Monoclinic In2Ga2P2SbAs from first principles

In2Ga2P2SbAs was modelled from InGaPSb (Cm; itself made from InP by substitution) by replacing 50% of the Sb by As in an ordered pattern.

How was it computed?
Structure relaxed by PBEsol in the program VASP. Relaxed separately: the machine-learned potential PET-OMAD-S+D3(BJ).

Computing times, on virtual CPUs of a shared server
Method | k-points | One run
PBEsol (VASP) | 6×6×4 | not given
r2SCAN (GPAW) | 6×6×4 | 7.9 min on 6 CPUs
PET-OMAD-S+D3(BJ) | n/a | under 1 s on 1 CPU
One run is the wall time to compute the 8-atom cell from scratch, at fixed geometry with those k-points, plus any analysis of its bands, orbitals and charges, which differs between methods.

The formation energy's elemental references include orthorhombic P.

Where are the atoms?
The crystal is monoclinic, Cm (No. 8), with a = 13.856 Å, b = 4.143 Å, c = 7.206 Å, β = 100.0°. Its sites are P 2a (0.8019, 0, 0.928), 2a (0.0712, 0, 0.693); Ga 2a (0.7628, 0, 0.246), 2a (0.2447, 0, 0.757); In 2a (0.9878, 0, 0.975), 2a (0.5016, 0, 0.520); As 2a (0.3089, 0, 0.443); Sb 2a (0.5712, 0, 0.189).

What is known of its stability?
At 0 K, PBEsol finds no imaginary vibration at the zone centre. Its PBEsol energy of mixing from InGaPSb and InGaPAs in the Cm structure is +33 meV/atom.

What does the calculation predict?
Method | Formation energy (eV/atom) | Volume per atom (Å³) | Bulk modulus (GPa)
PBEsol | −0.155 | 25.46 | n/a
PET-OMAD-S+D3(BJ) | −0.116 | 24.59 | 63

It has no band gap in PBEsol.